Relaxed structures: MgTi5

In MgTi5, every Mg atom was replaced by Zn or Ag. Each began in the structure of MgTi5, and the atoms and the lattice relaxed within its symmetry.

MgTi5 (P-6m2), relaxed in r2SCAN+SOC (our DFT code):
{"group": "P-6m2", "cell": {"a": 2.955, "c": 14.291}, "sites": [["Mg", "1a", 0, 0, 0], ["Ti", "1d", "1/3", "2/3", 0.5], ["Ti", "2g", 0, 0, 0.3367], ["Ti", "2h", "1/3", "2/3", 0.1814]]}

MgTi5 (P-6m2), relaxed in r2SCAN-L (VASP):
{"group": "P-6m2", "cell": {"a": 2.946, "c": 14.284}, "sites": [["Mg", "1a", 0, 0, 0], ["Ti", "1d", "1/3", "2/3", 0.5], ["Ti", "2g", 0, 0, 0.3361], ["Ti", "2h", "1/3", "2/3", 0.1798]]}

MgTi5 (P-6m2), relaxed in WC (SIESTA):
{"group": "P-6m2", "cell": {"a": 2.925, "c": 14.166}, "sites": [["Mg", "1a", 0, 0, 0], ["Ti", "1d", "1/3", "2/3", 0.5], ["Ti", "2g", 0, 0, 0.3376], ["Ti", "2h", "1/3", "2/3", 0.1819]]}

ZnTi5 (P-6m2), relaxed in PBEsol (our DFT code):
{"group": "P-6m2", "cell": {"a": 2.875, "c": 13.732}, "sites": [["Ti", "1d", "1/3", "2/3", 0.5], ["Ti", "2g", 0, 0, 0.3298], ["Ti", "2h", "1/3", "2/3", 0.1668], ["Zn", "1a", 0, 0, 0]]}

ZnTi5 (P-6m2), relaxed in r2SCAN+SOC (our DFT code):
{"group": "P-6m2", "cell": {"a": 2.911, "c": 13.85}, "sites": [["Ti", "1d", "1/3", "2/3", 0.5], ["Ti", "2g", 0, 0, 0.3289], ["Ti", "2h", "1/3", "2/3", 0.1666], ["Zn", "1a", 0, 0, 0]]}

ZnTi5 (P-6m2), relaxed in r2SCAN-L (VASP):
{"group": "P-6m2", "cell": {"a": 2.911, "c": 13.855}, "sites": [["Ti", "1d", "1/3", "2/3", 0.5], ["Ti", "2g", 0, 0, 0.3291], ["Ti", "2h", "1/3", "2/3", 0.1665], ["Zn", "1a", 0, 0, 0]]}

ZnTi5 (P-6m2), relaxed in WC (SIESTA):
{"group": "P-6m2", "cell": {"a": 2.871, "c": 13.727}, "sites": [["Ti", "1d", "1/3", "2/3", 0.5], ["Ti", "2g", 0, 0, 0.3297], ["Ti", "2h", "1/3", "2/3", 0.1666], ["Zn", "1a", 0, 0, 0]]}

AgTi5 (P-6m2), relaxed in PBEsol (our DFT code):
{"group": "P-6m2", "cell": {"a": 2.885, "c": 13.878}, "sites": [["Ag", "1a", 0, 0, 0], ["Ti", "1d", "1/3", "2/3", 0.5], ["Ti", "2g", 0, 0, 0.3316], ["Ti", "2h", "1/3", "2/3", 0.1721]]}

AgTi5 (P-6m2), relaxed in r2SCAN+SOC (our DFT code):
{"group": "P-6m2", "cell": {"a": 2.922, "c": 14.005}, "sites": [["Ag", "1a", 0, 0, 0], ["Ti", "1d", "1/3", "2/3", 0.5], ["Ti", "2g", 0, 0, 0.3311], ["Ti", "2h", "1/3", "2/3", 0.1724]]}

AgTi5 (P-6m2), relaxed in r2SCAN-L (VASP):
{"group": "P-6m2", "cell": {"a": 2.922, "c": 14.052}, "sites": [["Ag", "1a", 0, 0, 0], ["Ti", "1d", "1/3", "2/3", 0.5], ["Ti", "2g", 0, 0, 0.3317], ["Ti", "2h", "1/3", "2/3", 0.1731]]}

AgTi5 (P-6m2), relaxed in WC (SIESTA):
{"group": "P-6m2", "cell": {"a": 2.886, "c": 13.88}, "sites": [["Ag", "1a", 0, 0, 0], ["Ti", "1d", "1/3", "2/3", 0.5], ["Ti", "2g", 0, 0, 0.3318], ["Ti", "2h", "1/3", "2/3", 0.1723]]}

ZnTi5 (P-6m2), held on the lattice of MgTi5, relaxed in r2SCAN (our DFT code):
{"group": "P-6m2", "cell": {"a": 2.955, "c": 14.289}, "sites": [["Ti", "1d", "1/3", "2/3", 0.5], ["Ti", "2g", 0, 0, 0.3282], ["Ti", "2h", "1/3", "2/3", 0.1676], ["Zn", "1a", 0, 0, 0]]}

ZnTi5 (P-6m2), held on the lattice of MgTi5, relaxed in PBEsol (our DFT code):
{"group": "P-6m2", "cell": {"a": 2.922, "c": 14.165}, "sites": [["Ti", "1d", "1/3", "2/3", 0.5], ["Ti", "2g", 0, 0, 0.329], ["Ti", "2h", "1/3", "2/3", 0.1678], ["Zn", "1a", 0, 0, 0]]}

ZnTi5 (P-6m2), held on the lattice of MgTi5, relaxed in r2SCAN+SOC (our DFT code):
{"group": "P-6m2", "cell": {"a": 2.955, "c": 14.291}, "sites": [["Ti", "1d", "1/3", "2/3", 0.5], ["Ti", "2g", 0, 0, 0.3282], ["Ti", "2h", "1/3", "2/3", 0.1676], ["Zn", "1a", 0, 0, 0]]}

ZnTi5 (P-6m2), held on the lattice of MgTi5, relaxed in r2SCAN-L (VASP):
{"group": "P-6m2", "cell": {"a": 2.946, "c": 14.283}, "sites": [["Ti", "1d", "1/3", "2/3", 0.5], ["Ti", "2g", 0, 0, 0.3285], ["Ti", "2h", "1/3", "2/3", 0.1672], ["Zn", "1a", 0, 0, 0]]}

ZnTi5 (P-6m2), held on the lattice of MgTi5, relaxed in WC (SIESTA):
{"group": "P-6m2", "cell": {"a": 2.925, "c": 14.167}, "sites": [["Ti", "1d", "1/3", "2/3", 0.5], ["Ti", "2g", 0, 0, 0.3288], ["Ti", "2h", "1/3", "2/3", 0.1676], ["Zn", "1a", 0, 0, 0]]}
